Relaxed structures: RhPtO4

One point defect at a time was put into RhPtO4: O vacancy (next to 2 Pt and 1 Rh); Rh vacancy; Rh-on-Pt antisite. The perfect cell has 24 atoms. Its lattice was held, and the atoms relaxed.

A neutral O vacancy (next to 2 Pt and 1 Rh) in RhPtO4 (Cmmm), 24-atom cell, relaxed in PBEsol (Quantum ESPRESSO):
{"group": "Imm2", "cell": {"a": 6.343, "b": 12.513, "c": 6.386}, "sites": [["O", "2a", 0, 0, 0.3099], ["O", "2a", 0, 0, 0.6952], ["O", "2b", 0, 0.5, 0.3084], ["O", "4d", 0, 0.248, 0.3075], ["O", "4d", 0, 0.2512, 0.6935], ["O", "8e", 0.19, 0.3746, 0.9891], ["O", "8e", 0.1924, 0.1229, 0.0042], ["Pt", "4d", 0, 0.1257, 0.5018], ["Pt", "4d", 0, 0.3808, 0.5039], ["Rh", "2a", 0, 0, 0.0028], ["Rh", "2b", 0, 0.5, 0.001], ["Rh", "4d", 0, 0.249, 0.0015]]}

A neutral Rh vacancy in RhPtO4 (Cmmm), 24-atom cell, relaxed in PBEsol (Quantum ESPRESSO):
{"group": "Immm", "cell": {"a": 6.343, "b": 6.386, "c": 12.513}, "sites": [["O", "4g", 0, 0.3072, 0], ["O", "4h", 0, 0.3081, 0.5], ["O", "8l", 0, 0.3078, 0.2476], ["O", "8m", 0.1914, 0, 0.3748], ["O", "8m", 0.1942, 0, 0.127], ["Pt", "4j", 0, 0.5, 0.1197], ["Pt", "4j", 0, 0.5, 0.3717], ["Rh", "2c", 0, 0, 0.5], ["Rh", "4i", 0, 0, 0.2456]]}

A neutral Rh-on-Pt antisite in RhPtO4 (Cmmm), 24-atom cell, relaxed in PBEsol (Quantum ESPRESSO):
{"group": "Immm", "cell": {"a": 6.343, "b": 6.386, "c": 12.513}, "sites": [["O", "4e", 0.1905, 0, 0], ["O", "4f", 0.1927, 0, 0.5], ["O", "8l", 0, 0.307, 0.1239], ["O", "8l", 0, 0.3079, 0.3747], ["O", "8m", 0.1904, 0, 0.251], ["Pt", "2b", 0, 0.5, 0.5], ["Pt", "4j", 0, 0.5, 0.2487], ["Rh", "2d", 0, 0.5, 0], ["Rh", "4i", 0, 0, 0.1257], ["Rh", "4i", 0, 0, 0.3764]]}
